Relaxed structures: Ti6Ga2C

Films of Ti6Ga2C with (111) faces were cut to different thicknesses. Each has the bulk's composition, and bare surfaces. Indices refer to the conventional cell of the ordered crystal (Fm-3m). The in-plane lattice was held at the bulk's, and all atoms relaxed.

The (111) surface of Ti6Ga2C (Fm-3m), 4.7 Å film, spin-polarized, relaxed in PBEsol:
9
Lattice="5.7292 0 0 -2.8646 4.9616 0 0 0 15.3893" pbc="T T F"
Ga 0 0 6.524
Ti -1.416 2.49 6.517
Ti 1.416 2.49 6.517
Ti 0 4.943 6.517
C 2.865 1.654 7.695
Ti 1.416 0.817 8.872
Ti 4.313 0.817 8.872
Ga 0 3.308 8.865
Ti 2.865 3.327 8.872

The (111) surface of Ti6Ga2C (Fm-3m), 9.4 Å film, spin-polarized, relaxed in PBEsol:
18
Lattice="5.7292 0 0 -2.8646 4.9616 0 0 0 20.0672" pbc="T T F"
Ga 0 0 6.472
Ti -1.416 2.49 6.516
Ti 1.416 2.49 6.516
Ti 0 4.943 6.516
C 2.865 1.654 7.672
Ga 0 3.308 8.825
Ti 1.412 0.815 8.9
Ti 4.317 0.815 8.9
Ti 2.865 3.331 8.9
Ti 0 1.63 11.168
Ga 2.865 1.654 11.242
Ti -1.453 4.147 11.168
Ti 1.453 4.147 11.168
C 0 3.308 12.395
Ga 0 0 13.595
Ti 2.865 0.019 13.551
Ti 1.449 2.471 13.551
Ti 4.281 2.471 13.551

The (111) surface of Ti6Ga2C (Fm-3m), 14.0 Å film, spin-polarized, relaxed in PBEsol:
27
Lattice="5.7292 0 0 -2.8646 4.9616 0 0 0 24.7451" pbc="T T F"
Ga 0 0 6.465
Ti -1.419 2.489 6.522
Ti 1.419 2.489 6.522
Ti 0 4.946 6.522
C 2.865 1.654 7.681
Ga 0 3.308 8.832
Ti 1.404 0.811 8.891
Ti 4.325 0.811 8.891
Ti 2.865 3.341 8.891
Ti 0 1.623 11.171
Ga 2.865 1.654 11.208
Ti -1.459 4.15 11.171
Ti 1.459 4.15 11.171
C 0 3.308 12.373
Ga 0 0 13.537
Ti 2.865 0.03 13.574
Ti 1.459 2.466 13.574
Ti 4.271 2.466 13.574
Ti 1.461 0.843 15.854
Ti 4.268 0.843 15.854
Ga 0 3.308 15.913
Ti 2.865 3.275 15.854
C 0 0 17.064
Ti 0 1.67 18.223
Ti -1.419 4.127 18.223
Ti 1.419 4.127 18.223
Ga 2.865 1.654 18.28

The (111) surface of Ti6Ga2C (Fm-3m), 18.7 Å film, spin-polarized, relaxed in PBEsol:
36
Lattice="5.7292 0 0 -2.8646 4.9616 0 0 0 29.423" pbc="T T F"
Ga 0 0 6.468
Ti -1.419 2.488 6.516
Ti 1.419 2.488 6.516
Ti 0 4.947 6.516
C 2.865 1.654 7.678
Ga 0 3.308 8.829
Ti 1.406 0.812 8.893
Ti 4.323 0.812 8.893
Ti 2.865 3.338 8.893
Ti 0 1.624 11.171
Ga 2.865 1.654 11.203
Ti -1.458 4.149 11.171
Ti 1.458 4.149 11.171
C 0 3.308 12.377
Ga 0 0 13.538
Ti 2.865 0.035 13.567
Ti 1.463 2.463 13.567
Ti 4.266 2.463 13.567
Ti 1.463 0.845 15.855
Ti 4.266 0.845 15.855
Ga 0 3.308 15.885
Ti 2.865 3.272 15.855
C 0 0 17.046
Ga 2.865 1.654 18.22
Ti 0 1.683 18.252
Ti -1.407 4.12 18.252
Ti 1.407 4.12 18.252
Ti -1.406 2.496 20.53
Ti 1.406 2.496 20.53
Ti 0 4.931 20.53
Ga 0 0 20.594
C 2.865 1.654 21.745
Ti 1.419 0.82 22.907
Ti 4.31 0.82 22.907
Ti 2.865 3.323 22.907
Ga 0 3.308 22.955
